KAu4Ge2 (I4/mcm)

KAu4Ge2 was modelled from KAu4Sn2 (I-4c2) by replacing Sn by Ge.

We optimised the atoms and lattice with plane-wave PBE in VASP, keeping the symmetry. For comparison we relaxed it with the machine-learned potential PET-OMAD-S.

Computing times, on virtual CPUs of a shared server
Method | k-points | One run
PBE (VASP) | 5×5×5 | 3.5 min on 2 CPUs
r2SCAN (VASP) | 5×5×5 | 2.2 min on 8 CPUs
PET-OMAD-S | n/a | under 1 s on 1 CPU
One run is the wall time to compute the 14-atom cell from scratch, at fixed geometry with those k-points, plus any analysis of its bands, orbitals and charges, which differs between methods.

A machine-learned potential finds that this structure, once disturbed, distorts and gains at least 43 meV per atom. The density of states is a broadened average over interpolated bands, and can be 20% or more from the value at the Fermi level itself. The orbitals' densities at the program's own Fermi level add up to more than the PBE density of states. Two such values in three are over 10% too low, and some by half.

The crystal is tetragonal (I4/mcm). Its primitive cell in extended XYZ format, in Å:
14
Lattice="-4.4691 4.4691 3.9784 4.4691 -4.4691 3.9784 4.4691 4.4691 -3.9784" pbc="T T T"
K 4.469 0 0
K 0 4.469 0
Ge 3.253 3.253 1.989
Ge 1.216 -1.216 1.989
Ge 1.216 1.216 5.968
Ge -1.216 1.216 1.989
Au 1.343 1.343 3.349
Au 3.126 3.126 -0.63
Au -1.343 1.343 4.608
Au 1.343 -1.343 4.608
Au -3.126 3.126 3.349
Au 3.126 3.126 4.608
Au 1.343 1.343 0.63
Au 3.126 -3.126 3.349

At 0 K, PET-OMAD-S finds it unstable, with imaginary vibration at the zone centre (down to 47i cm⁻¹).

Method | Formation energy (eV/atom) | Volume per atom (Å³) | Density of states within 0.4 eV of E_F (states/eV per atom)
PBE | −0.125 | 22.70 | 0.32
PET-OMAD-S | −0.109 | 21.19 | n/a

It has no band gap in PBE.